Relaxed structures: Ti4InAlN2

Biaxial strain was applied to Ti4InAlN2 in the (11-20) plane. Positive strain is tensile. The atoms and the rest of the lattice relaxed, so that the only stress is the imposed one.

Ti4InAlN2 (P-6m2), -2.4% biaxial strain in the (11-20) plane, relaxed in PBEsol (VASP):
{"group": "Amm2", "cell": {"a": 13.396, "b": 3.058, "c": 5.087}, "sites": [["Al", "2a", 0, 0, 0.3432], ["In", "2b", 0.5, 0, 0.991], ["N", "4c", 0.2448, 0, 0.6667], ["Ti", "4c", 0.1606, 0, 0.0017], ["Ti", "4c", 0.3268, 0, 0.3312]]}

Ti4InAlN2 (P-6m2), -1.2% biaxial strain in the (11-20) plane, relaxed in PBEsol (VASP):
{"group": "Amm2", "cell": {"a": 13.561, "b": 3.032, "c": 5.15}, "sites": [["Al", "2a", 0, 0, 0.3377], ["In", "2b", 0.5, 0, 0.996], ["N", "4c", 0.2448, 0, 0.6667], ["Ti", "4c", 0.1611, 0, 0.0007], ["Ti", "4c", 0.3266, 0, 0.3324]]}

Ti4InAlN2 (P-6m2), +1.2% biaxial strain in the (11-20) plane, relaxed in PBEsol (VASP):
{"group": "Amm2", "cell": {"a": 13.89, "b": 2.99, "c": 5.275}, "sites": [["Al", "2a", 0, 0, 0.6701], ["In", "2b", 0.5, 0, 0.9969], ["N", "4c", 0.2448, 0, 0.3333], ["Ti", "4c", 0.1623, 0, 0.0005], ["Ti", "4c", 0.3256, 0, 0.666]]}

Ti4InAlN2 (P-6m2), +2.4% biaxial strain in the (11-20) plane, relaxed in PBEsol (VASP):
{"group": "Amm2", "cell": {"a": 14.055, "b": 2.973, "c": 5.337}, "sites": [["Al", "2a", 0, 0, 0.6728], ["In", "2b", 0.5, 0, 0.9945], ["N", "4c", 0.2447, 0, 0.3333], ["Ti", "4c", 0.1629, 0, 0.0009], ["Ti", "4c", 0.325, 0, 0.6654]]}

Ti4InAlN2 (P-6m2), +2.4% biaxial strain in the (11-20) plane, other dimensions held, relaxed in PBEsol (VASP):
{"group": "Amm2", "cell": {"a": 14.055, "b": 3.009, "c": 5.337}, "sites": [["Al", "2a", 0, 0, 0.6705], ["In", "2b", 0.5, 0, 0.9966], ["N", "4c", 0.2448, 0, 0.3333], ["Ti", "4c", 0.1632, 0, 0.0005], ["Ti", "4c", 0.3246, 0, 0.666]]}
